Relaxed structures: Mg5GaSn

One point defect at a time was put into Mg5GaSn: Mg vacancy (14-fold site); Ga-on-Sn antisite. The perfect cell has 28 atoms. Its lattice was held, and the atoms relaxed.

Mg5GaSn (P4/mmm), relaxed in r2SCAN+rVV10:
{"group": "P4/mmm", "cell": {"a": 4.637, "c": 7.116}, "sites": [["Ga", "1b", 0, 0, 0.5], ["Mg", "1a", 0, 0, 0], ["Mg", "4i", 0, 0.5, 0.2875], ["Sn", "1c", 0.5, 0.5, 0]]}

A neutral Mg vacancy (14-fold site) in Mg5GaSn (P4/mmm), 28-atom cell, relaxed in r2SCAN:
{"group": "I4/mmm", "cell": {"a": 9.299, "c": 14.269}, "sites": [["Ga", "4d", 0, 0.5, 0.25], ["Ga", "4e", 0, 0, 0.2482], ["Mg", "2b", 0, 0, 0.5], ["Mg", "4c", 0, 0.5, 0], ["Mg", "16n", 0, 0.2446, 0.137], ["Mg", "16n", 0, 0.2503, 0.3524], ["Sn", "8h", 0.2446, 0.2446, 0.5]]}

A neutral Mg vacancy (14-fold site) in Mg5GaSn (P4/mmm), 28-atom cell, relaxed in PBEsol:
{"group": "I4/mmm", "cell": {"a": 9.265, "c": 14.31}, "sites": [["Ga", "4d", 0, 0.5, 0.25], ["Ga", "4e", 0, 0, 0.2486], ["Mg", "2b", 0, 0, 0.5], ["Mg", "4c", 0, 0.5, 0], ["Mg", "16n", 0, 0.2442, 0.1366], ["Mg", "16n", 0, 0.2505, 0.3524], ["Sn", "8h", 0.2444, 0.2444, 0.5]]}

A neutral Ga-on-Sn antisite in Mg5GaSn (P4/mmm), 28-atom cell, relaxed in r2SCAN:
{"group": "I4/mmm", "cell": {"a": 9.299, "c": 14.269}, "sites": [["Ga", "2b", 0, 0, 0.5], ["Ga", "8f", 0.25, 0.25, 0.25], ["Mg", "8h", 0.2487, 0.2487, 0], ["Mg", "16n", 0, 0.2406, 0.3613], ["Mg", "16n", 0, 0.2533, 0.1462], ["Sn", "2a", 0, 0, 0], ["Sn", "4c", 0, 0.5, 0]]}

A neutral Ga-on-Sn antisite in Mg5GaSn (P4/mmm), 28-atom cell, relaxed in PBEsol:
{"group": "I4/mmm", "cell": {"a": 9.265, "c": 14.31}, "sites": [["Ga", "2b", 0, 0, 0.5], ["Ga", "8f", 0.25, 0.25, 0.25], ["Mg", "8h", 0.2491, 0.2491, 0], ["Mg", "16n", 0, 0.2408, 0.3607], ["Mg", "16n", 0, 0.2531, 0.1458], ["Sn", "2a", 0, 0, 0], ["Sn", "4c", 0, 0.5, 0]]}

A neutral Ga-on-Sn antisite in Mg5GaSn (P4/mmm), 28-atom cell, relaxed in r2SCAN+rVV10:
{"group": "I4/mmm", "cell": {"a": 9.274, "c": 14.232}, "sites": [["Ga", "2a", 0, 0, 0], ["Ga", "8f", 0.25, 0.25, 0.25], ["Mg", "8h", 0.2488, 0.2488, 0.5], ["Mg", "16n", 0, 0.2407, 0.1388], ["Mg", "16n", 0, 0.2534, 0.3538], ["Sn", "2b", 0, 0, 0.5], ["Sn", "4c", 0, 0.5, 0]]}
